Relaxed structures: Sb2Te3

In Sb2Te3, a fraction x of the Sb atoms was replaced by Bi. Every composition used one cell of 10 atoms with 4 of these sites, and the atoms and the lattice relaxed.

Sb2Te3 (C2/m), relaxed in r2SCAN+D3(BJ) (our DFT code):
{"group": "C2/m", "cell": {"a": 7.387, "b": 4.26, "c": 10.581, "beta": 90.06}, "sites": [["Sb", "4i", 0.1667, 0.5, 0.1874], ["Te", "2a", 0, 0, 0], ["Te", "4i", 0.1661, 0.5, 0.6516]]}

Sb2Te3 (C2/m), relaxed in rVV10 (our DFT code):
{"group": "C2/m", "cell": {"a": 7.554, "b": 4.355, "c": 10.59, "beta": 90.1}, "sites": [["Sb", "4i", 0.1668, 0.5, 0.1912], ["Te", "2a", 0, 0, 0], ["Te", "4i", 0.1658, 0.5, 0.6452]]}

Sb2Te3 (C2/m), relaxed in LDA (CP2K):
{"group": "C2/m", "cell": {"a": 7.35, "b": 4.236, "c": 10.319, "beta": 90.1}, "sites": [["Sb", "4i", 0.1669, 0.5, 0.1898], ["Te", "2a", 0, 0, 0], ["Te", "4i", 0.1658, 0.5, 0.6443]]}

BiSb3Te6 (Cm), relaxed in r2SCAN+D3(BJ) (our DFT code):
{"group": "Cm", "cell": {"a": 22.512, "b": 4.286, "c": 7.442, "beta": 109.25}, "sites": [["Bi", "2a", 0.0925, 0, 0.4244], ["Sb", "2a", 0.0957, 0.5, 0.9315], ["Sb", "2a", 0.4031, 0.5, 0.5691], ["Sb", "2a", 0.4083, 0, 0.0759], ["Te", "2a", 0.1749, 0, 0.8491], ["Te", "2a", 0.1758, 0.5, 0.3334], ["Te", "2a", 0.3256, 0, 0.6614], ["Te", "2a", 0.3271, 0.5, 0.1589], ["Te", "2a", 0.4976, 0, 0.5004], ["Te", "2a", 0.4994, 0.5, 0.9959]]}

BiSb3Te6 (Cm), relaxed in vdW-DF2 (VASP):
{"group": "Cm", "cell": {"a": 23.55, "b": 4.516, "c": 7.841, "beta": 109.24}, "sites": [["Bi", "2a", 0.0907, 0, 0.421], ["Sb", "2a", 0.0994, 0.5, 0.9368], ["Sb", "2a", 0.3996, 0.5, 0.5653], ["Sb", "2a", 0.4099, 0, 0.0811], ["Te", "2a", 0.1739, 0.5, 0.3325], ["Te", "2a", 0.1745, 0, 0.8452], ["Te", "2a", 0.3259, 0, 0.6611], ["Te", "2a", 0.3285, 0.5, 0.1619], ["Te", "2a", 0.4976, 0, 0.4962], ["Te", "2a", 0.5, 0.5, 0.999]]}

BiSbTe3 (C2/m), relaxed in r2SCAN+D3(BJ) (our DFT code):
{"group": "C2/m", "cell": {"a": 22.575, "b": 4.316, "c": 7.496, "beta": 109.32}, "sites": [["Bi", "4i", 0.0955, 0.5, 0.2631], ["Sb", "4i", 0.0937, 0, 0.7584], ["Te", "2a", 0, 0, 0], ["Te", "2d", 0, 0.5, 0.5], ["Te", "4i", 0.1736, 0.5, 0.9963], ["Te", "4i", 0.1759, 0, 0.52]]}

BiSbTe3 (C2/m), relaxed in rVV10 (our DFT code):
{"group": "C2/m", "cell": {"a": 22.627, "b": 4.405, "c": 7.648, "beta": 109.69}, "sites": [["Bi", "4i", 0.0972, 0.5, 0.2644], ["Sb", "4i", 0.0955, 0, 0.7605], ["Te", "2a", 0, 0, 0], ["Te", "2d", 0, 0.5, 0.5], ["Te", "4i", 0.1769, 0.5, 0.0003], ["Te", "4i", 0.1791, 0, 0.5223]]}

BiSbTe3 (C2/m), relaxed in vdW-DF2 (VASP):
{"group": "C2/m", "cell": {"a": 23.562, "b": 4.543, "c": 7.88, "beta": 109.48}, "sites": [["Bi", "4i", 0.0955, 0.5, 0.2626], ["Sb", "4i", 0.095, 0, 0.7597], ["Te", "2a", 0, 0, 0], ["Te", "2d", 0, 0.5, 0.5], ["Te", "4i", 0.173, 0.5, 0.998], ["Te", "4i", 0.1745, 0, 0.5157]]}

BiSbTe3 (C2/m), relaxed in LDA (CP2K):
{"group": "C2/m", "cell": {"a": 22.052, "b": 4.284, "c": 7.441, "beta": 109.65}, "sites": [["Bi", "4i", 0.0968, 0.5, 0.2641], ["Sb", "4i", 0.0943, 0, 0.7597], ["Te", "2a", 0, 0, 0], ["Te", "2d", 0, 0.5, 0.5], ["Te", "4i", 0.1772, 0.5, 0.0003], ["Te", "4i", 0.1795, 0, 0.5231]]}

Bi3SbTe6 (Cm), relaxed in r2SCAN+D3(BJ) (our DFT code):
{"group": "Cm", "cell": {"a": 22.7, "b": 4.344, "c": 7.536, "beta": 109.35}, "sites": [["Bi", "2a", 0.0927, 0.5, 0.9257], ["Bi", "2a", 0.0969, 0, 0.4306], ["Bi", "2a", 0.4062, 0.5, 0.5743], ["Sb", "2a", 0.4036, 0, 0.0678], ["Te", "2a", 0.1752, 0, 0.8438], ["Te", "2a", 0.1765, 0.5, 0.3406], ["Te", "2a", 0.3254, 0, 0.6679], ["Te", "2a", 0.3263, 0.5, 0.1516], ["Te", "2a", 0.4979, 0.5, 0.001], ["Te", "2a", 0.4994, 0, 0.4967]]}

Bi3SbTe6 (Cm), relaxed in rVV10 (our DFT code):
{"group": "Cm", "cell": {"a": 22.727, "b": 4.431, "c": 7.684, "beta": 109.72}, "sites": [["Bi", "2a", 0.0946, 0.5, 0.9278], ["Bi", "2a", 0.0983, 0, 0.4317], ["Bi", "2a", 0.4043, 0.5, 0.5719], ["Sb", "2a", 0.4021, 0, 0.0669], ["Te", "2a", 0.1785, 0, 0.8469], ["Te", "2a", 0.1797, 0.5, 0.3438], ["Te", "2a", 0.3221, 0, 0.6639], ["Te", "2a", 0.3229, 0.5, 0.149], ["Te", "2a", 0.4981, 0.5, 0.001], ["Te", "2a", 0.4995, 0, 0.497]]}

Bi3SbTe6 (Cm), relaxed in vdW-DF2 (VASP):
{"group": "Cm", "cell": {"a": 23.67, "b": 4.568, "c": 7.92, "beta": 109.49}, "sites": [["Bi", "2a", 0.093, 0.5, 0.9253], ["Bi", "2a", 0.0977, 0, 0.4318], ["Bi", "2a", 0.4065, 0.5, 0.5747], ["Sb", "2a", 0.4021, 0, 0.0656], ["Te", "2a", 0.1739, 0, 0.8418], ["Te", "2a", 0.1751, 0.5, 0.3401], ["Te", "2a", 0.3266, 0, 0.6675], ["Te", "2a", 0.3269, 0.5, 0.1539], ["Te", "2a", 0.4984, 0.5, 0.9998], ["Te", "2a", 0.4997, 0, 0.4996]]}

Bi2Te3 (C2/m), relaxed in rVV10 (our DFT code):
{"group": "C2/m", "cell": {"a": 7.724, "b": 4.457, "c": 10.73, "beta": 90.06}, "sites": [["Bi", "4i", 0.1668, 0.5, 0.1937], ["Te", "2a", 0, 0, 0], ["Te", "4i", 0.1661, 0.5, 0.6429]]}
